Crystal record: RuNiPd (Fmm2)

RuNiPd was built from CoNiCu (Fmm2; itself made from Cu by substitution) by replacing Co by Ru, then replacing Cu by Pd.

The geometry is from PBE (our DFT code, 420 eV cutoff) under symmetry constraints. Single-point runs followed with AM05 (VASP).

Computing times, on virtual CPUs of a shared Intel Xeon (Granite Rapids) server
Method | k-points | One run
PBE (our DFT code) | 15×15×15 | 2.1 min on 4 CPUs
AM05 (VASP) | 15×15×15 | not given
One run is the wall time to compute the 3-atom cell from scratch, at fixed geometry with those k-points, plus any analysis of its bands, orbitals and charges, which differs between methods.

A machine-learned potential finds that this structure, once disturbed, distorts and gains at least 180 meV per atom. The density of states is a broadened average over interpolated bands, and can be 20% or more from the value at the Fermi level itself. The Fermi velocity is from interpolated bands, which at times puts it 10 to 20% too low. Bulk RuNiPd was computed with parallel spins. At its relaxed geometry under PBE, the lower of two antiparallel starts ends within 15 meV per magnetic atom, so the true order is left open.

Orthorhombic, Fmm2 (No. 42), with a = 2.725 Å, b = 4.509 Å, c = 13.410 Å
Ru 4a (0, 0, 0.9924)
Ni 4a (0, 0, 0.3368)
Pd 4a (0, 0, 0.6708)

Property | PBE | AM05
Formation energy (eV/atom) | 0.303 | n/a
Spin moment per atom (μB) | 0.28 | 0.00
Volume per atom (Å³) | 13.73 | n/a
Density of states at E_F (states/eV per atom) | 1.70 | 1.75
Mean Fermi velocity (10⁵ m/s) | 2.8 | 2.7

It has no band gap in PBE, and the states at the Fermi level are mainly Ru d and Ni d. The machine-learned potential SevenNet-0 has no result, as it relaxes the parent to another structure.

In PBE it is unstable against its elements.